Ca5Ga4Ge (P4/mmm)

Ca5Ga4Ge was built from Ca5In4Sn (P4/mmm) by replacing In by Ga, then replacing Sn by Ge.

Method
We optimised the atoms and lattice with plane-wave r2SCAN in our DFT code, keeping the symmetry. For comparison we relaxed it with the hybrid HSE06 (our DFT code), PBEsol (VASP) and the hybrid HISS+SOC (our DFT code).

Computing times, on virtual CPUs of a shared Intel Xeon server
Method | k-points | One run
r2SCAN (our DFT code) | 9×9×2 | 84 s on 1 CPU
r2SCAN (GPAW) | 9×9×2 | not given
PBEsol (VASP) | 9×9×2 | not given
r2SCAN+rVV10 (our DFT code) | 9×9×2 | 57 s on 1 CPU
HSE06 (our DFT code) | 9×9×2 | 69 s on 6 CPUs
HISS+SOC (our DFT code) | 9×9×2 | 3.3 min on 16 CPUs
One run is the wall time to compute the 10-atom cell from scratch, at fixed geometry with those k-points, plus any analysis of its bands, orbitals and charges, which differs between methods.

A machine-learned potential finds that this structure, once disturbed, distorts and gains at least 28 meV per atom. HSE06 tends to make a metal's bands too wide and its moments too large, so a GGA is often nearer to measurement. HISS+SOC tends to make a metal's bands too wide and its moments too large, so a GGA is often nearer to measurement. HISS is a doubly range-separated hybrid on PBE, with exact exchange only at middle range. The density of states is a broadened average over interpolated bands, and can be 20% or more from the value at the Fermi level itself.

Structure
data_Ca5Ga4Ge
_symmetry_space_group_name_H-M 'P4/mmm'
_symmetry_Int_Tables_number 123
_cell_length_a 3.641
_cell_length_b 3.641
_cell_length_c 18.244
_cell_angle_alpha 90
_cell_angle_beta 90
_cell_angle_gamma 90
loop_
_atom_site_label
_atom_site_fract_x
_atom_site_fract_y
_atom_site_fract_z
Ca1 0 0 0
Ca2 0 0 0.2002
Ca3 0 0 0.4
Ga1 0.5 0.5 0.1044
Ga2 0.5 0.5 0.2943
Ge1 0.5 0.5 0.5

Properties
Property | Method and value
Formation energy (eV/atom) | r2SCAN gives −0.488, HSE06 gives −0.413, PBEsol gives −0.466
Volume per atom (Å³) | r2SCAN gives 24.19, HSE06 gives 24.72, PBEsol gives 23.50, HISS+SOC gives 24.67
Density of states at E_F (states/eV per atom) | r2SCAN gives 0.43, HSE06 gives 0.37, PBEsol gives 0.45, HISS+SOC gives 0.35

It has no band gap in r2SCAN. It has none in HSE06 or HISS+SOC either.

Stability
At 0 K, the machine-learned potential PET-OMat-S finds it unstable, with imaginary vibration in a supercell of 40 atoms (down to 59i cm⁻¹).